Monoclinic ZrW3SSe7 from first principles

ZrW3SSe7 was modelled from ZrSn3SSe7 (Cm; itself made from SnSe2 by substitution) by replacing Sn by W.

Method
Structure relaxed by r2SCAN+rVV10 in the program VASP. Relaxed separately: rev-vdW-DF2 (VASP).

Computing times, on virtual CPUs of a shared Intel Xeon server
Method | k-points | One run
r2SCAN+rVV10 (VASP) | 8×5×8 | 3.4 min on 16 CPUs
rev-vdW-DF2 (VASP) | 8×5×8 | 2.9 min on 12 CPUs
One run is the wall time to compute the 12-atom cell from scratch, at fixed geometry with those k-points, plus any analysis of its bands, orbitals and charges, which differs between methods.

A machine-learned potential finds that this structure, once disturbed, distorts and gains at least 16 meV per atom. The formation energy's elemental references include the S8 molecule. The density of states is a broadened average over interpolated bands, and can be 20% or more from the value at the Fermi level itself.

Structure
The crystal is monoclinic, Cm (No. 8), with a = 26.329 Å, b = 3.395 Å, c = 5.989 Å, β = 102.2°. Its sites are S 2a (0.3091, 0, 0.950); Se 2a (0.6851, 0, 0.004), 2a (0.5526, 0, 0.228), 2a (0.1873, 0, 0.523), 2a (0.0708, 0, 0.736), 2a (0.4279, 0, 0.782), 2a (0.9461, 0, 0.289), 2a (0.8183, 0, 0.487); Zr 2a (0.2525, 0, 0.239); W 2a (0.9965, 0, 0.945), 2a (0.5022, 0, 0.572), 2a (0.7515, 0, 0.745).

Properties
Property | Method and value
Formation energy (eV/atom) | r2SCAN+rVV10 gives −0.712, rev-vdW-DF2 gives −0.645
Volume per atom (Å³) | r2SCAN+rVV10 gives 21.80, rev-vdW-DF2 gives 21.51
Density of states within 0.4 eV of E_F (states/eV per atom) | r2SCAN+rVV10 gives 0.36, rev-vdW-DF2 gives 0.40

It has no band gap in r2SCAN+rVV10, and the states at the Fermi level are mainly W d and Se p.